Monoclinic Mg4NbS4O from first principles

Mg4NbS4O was derived from Mg4VO5 (I4/m) by replacing V by Nb, then replacing 80% of the O by S in an ordered pattern.

We optimised the atoms and lattice with plane-wave r2SCAN, keeping the symmetry. For comparison we relaxed it with the hybrid HSE06, PBEsol and the machine-learned potential MACE-MPA-0.

Computing times, on virtual CPUs of a shared AMD EPYC server
Method | k-points | One run
r2SCAN | 8×8×8 | 2.9 min on 1 CPU
PBEsol | 8×8×8 | 2.1 min on 1 CPU
HSE06 | 8×8×8 | 2 min on 12 CPUs
MACE-MPA-0 | n/a | under 1 s on 1 CPU
One run is the wall time to compute the 10-atom cell from scratch, at fixed geometry with those k-points, plus any analysis of its bands, orbitals and charges, which differs between methods.

A machine-learned potential finds that this structure, once disturbed, distorts and gains at least 12 meV per atom. The formation energy's elemental references include the S8 molecule. HSE06 tends to make a metal's bands too wide and its moments too large, so a GGA is often nearer to measurement. The density of states is a broadened average over interpolated bands, and can be 20% or more from the value at the Fermi level itself.

Method | Formation energy (eV/atom) | Volume per atom (Å³) | Density of states within 0.4 eV of E_F (states/eV per atom)
r2SCAN | −1.493 | 15.88 | 0.43
HSE06 | −1.372 | 15.98 | 0.33
PBEsol | −1.352 | 15.56 | 0.44
MACE-MPA-0 | −1.276 | 16.30 | n/a

It has no band gap in r2SCAN, and the states at the Fermi level are mainly Nb d. It has none in HSE06 either. PBEsol+DMFT in the program w2dynamics has no result, as its moments came out too far above those with which the cell was relaxed.

At 0 K, r2SCAN finds it unstable, with imaginary vibration at the zone centre (down to 191i cm⁻¹).

Monoclinic, Cm (No. 8), with a = 11.265 Å, b = 4.951 Å, c = 7.971 Å, β = 134.4°
S 2a (0.4964, 0, 0.001), 2a (0.6960, 0, 0.593), 2a (0.3029, 0, 0.403), 2a (0.1043, 0, 0.810)
O 2a (0.8944, 0, 0.209)
Mg 2a (0.4002, 0, 0.202), 2a (0.6527, 0, 0.870), 2a (0.1480, 0, 0.526), 2a (0.8108, 0, 0.383)
Nb 2a (0.9942, 0, 0.005)